Computed properties of CdZn4S2Se3 (Imm2)

The starting structure is that of CdZn4Se5 (I-4m2), with 2/5 of the Se replaced by S in one ordered arrangement.

Method
The geometry is from HSE06 (our DFT code, 420 eV cutoff) under symmetry constraints. Single-point runs followed with BLYP+U (VASP; U = 5 eV on Zn d). Values from r2SCAN (our DFT code) follow a separate relaxation.

Computing times, on virtual CPUs of a shared AMD EPYC server
Method | k-points | One run
HSE06 (our DFT code) | 6×6×6 | 3.1 min on 8 CPUs
r2SCAN (our DFT code) | 6×6×6 | 2.3 min on 1 CPU
BLYP+U (VASP) | 6×6×6 | not given
revTPSS (VASP) | 6×6×6 | not given
TM (VASP) | 6×6×6 | not given
DD-RSH-CAM (VASP) | 4×4×4 | not given
One run is the wall time to compute the 10-atom cell from scratch, at fixed geometry with those k-points, plus any analysis of its bands, orbitals and charges, which differs between methods. One run of DD-RSH-CAM (VASP) leaves out the run for its permittivity.

The formation energy's elemental references include the S8 molecule.

Properties
Property | HSE06 | r2SCAN | BLYP+U
Band gap (eV) | 2.23 | 1.73 | 1.33
Formation energy (eV/atom) | −0.868 | −0.865 | n/a
Volume per atom (Å³) | 22.90 | 22.53 | n/a
Harmonic-mean electron mass (m_e) | 0.152 | 0.145 | n/a
Harmonic-mean hole mass (m_e) | 0.38 | 0.36 | n/a

In HSE06 the gap is direct. The hybrid DD-RSH-CAM in the program VASP disagrees on the band gap, giving 2.91 eV.

Stability
At 0 K, PBEsol in our DFT code finds no imaginary vibration at the zone centre.

Structure
The crystal is orthorhombic (Imm2). Its primitive cell in extended XYZ format, in Å:
10
Lattice="0 0 3.999 0 -4.0153 0 14.2628 2.0076 1.9995" pbc="T T T"
S 7.163 -2.008 3.999
S 12.595 -2.008 3.999
Zn 3.005 0 3.999
Zn 5.87 -2.008 2
Zn 8.449 0 3.999
Zn 11.308 -2.008 2
Se 9.883 0 2
Se 1.583 -2.008 3.999
Se 4.442 0 2
Cd 14.146 0 3.999

Cd has 2 S at 2.54 and 2 Se at 2.62 Å.